Relaxed structures: BeTiB

One point defect at a time was put into BeTiB: Be vacancy; Ti-on-Be antisite; Ti vacancy. The perfect cell has 24 atoms. Its lattice was held, and the atoms relaxed.

A neutral Be vacancy in BeTiB (P-6m2), 24-atom cell, relaxed in PBE (VASP):
{"group": "P-6m2", "cell": {"a": 6.55, "c": 6.306}, "sites": [["B", "1c", "1/3", "2/3", 0], ["B", "1d", "1/3", "2/3", 0.5], ["B", "3j", 0.3423, 0.1711, 0], ["B", "3k", 0.3304, 0.1652, 0.5], ["Be", "1b", 0, 0, 0.5], ["Be", "3j", 0.0006, 0.5003, 0], ["Be", "3k", 0.0028, 0.5014, 0.5], ["Ti", "2i", "2/3", "1/3", 0.2516], ["Ti", "6n", 0.1639, 0.3277, 0.2448]]}

A neutral Ti-on-Be antisite in BeTiB (P-6m2), 24-atom cell, relaxed in PBE (VASP):
{"group": "P3m1", "cell": {"a": 6.55, "c": 6.306}, "sites": [["B", "1b", "1/3", "2/3", 0.2472], ["B", "1b", "1/3", "2/3", 0.7636], ["B", "3d", 0.3304, 0.1652, 0.7467], ["B", "3d", 0.351, 0.1755, 0.2245], ["Be", "1a", 0, 0, 0.7411], ["Be", "3d", 0.0041, 0.5021, 0.2468], ["Be", "3d", 0.503, 0.0061, 0.7578], ["Ti", "1a", 0, 0, 0.3275], ["Ti", "1c", "2/3", "1/3", 0.003], ["Ti", "1c", "2/3", "1/3", 0.4999], ["Ti", "3d", 0.1649, 0.3298, 0.0011], ["Ti", "3d", 0.1847, 0.3695, 0.5145]]}

A neutral Ti vacancy in BeTiB (P-6m2), 24-atom cell, relaxed in PBE (VASP):
{"group": "P-6m2", "cell": {"a": 6.55, "c": 6.306}, "sites": [["B", "2i", "2/3", "1/3", 0.2329], ["B", "6n", 0.1706, 0.3411, 0.2727], ["Be", "2h", "1/3", "2/3", 0.2539], ["Be", "6n", 0.3146, 0.1573, 0.2281], ["Ti", "1b", 0, 0, 0.5], ["Ti", "3j", 0.0104, 0.5052, 0], ["Ti", "3k", 0.5052, 0.0104, 0.5]]}
